Relaxed structures: Co4GeSi3

Biaxial strain was applied to Co4GeSi3 in the (0001) plane. Positive strain is tensile. Indices refer to the conventional cell of the ordered crystal (R3). On the cubic axes of the simpler crystal in which Si and Ge aren't told apart, (0001) is of the type {111}. The atoms and the rest of the lattice relaxed, so that the only stress is the imposed one.

Co4GeSi3 (R3), +1% biaxial strain in the (0001) plane, relaxed in PBEsol (GPAW):
{"group": "R3", "cell": {"a": 6.334, "c": 7.674}, "sites": [["Co", "3a", 0, 0, 0.8522], ["Co", "9b", 0.0927, 0.6881, 0.0496], ["Ge", "3a", 0, 0, 0.1571], ["Si", "9b", 0.0436, 0.2691, 0.6139]]}

Co4GeSi3 (R3), +2% biaxial strain in the (0001) plane, relaxed in PBEsol (GPAW):
{"group": "R3", "cell": {"a": 6.397, "c": 7.62}, "sites": [["Co", "3a", 0, 0, 0.8523], ["Co", "9b", 0.0912, 0.6873, 0.0493], ["Ge", "3a", 0, 0, 0.1579], ["Si", "9b", 0.0437, 0.2693, 0.614]]}

Co4GeSi3 (R3), +3% biaxial strain in the (0001) plane, relaxed in PBEsol (GPAW):
{"group": "R3", "cell": {"a": 6.459, "c": 7.569}, "sites": [["Co", "3a", 0, 0, 0.8524], ["Co", "9b", 0.0896, 0.6863, 0.0489], ["Ge", "3a", 0, 0, 0.1589], ["Si", "9b", 0.0438, 0.2695, 0.614]]}

Co4GeSi3 (R3), +3% biaxial strain in the (0001) plane, other dimensions held, relaxed in PBEsol (GPAW):
{"group": "R3", "cell": {"a": 6.459, "c": 7.732}, "sites": [["Co", "3a", 0, 0, 0.8541], ["Co", "9b", 0.0897, 0.6836, 0.0487], ["Ge", "3a", 0, 0, 0.1583], ["Si", "9b", 0.0449, 0.2693, 0.6139]]}
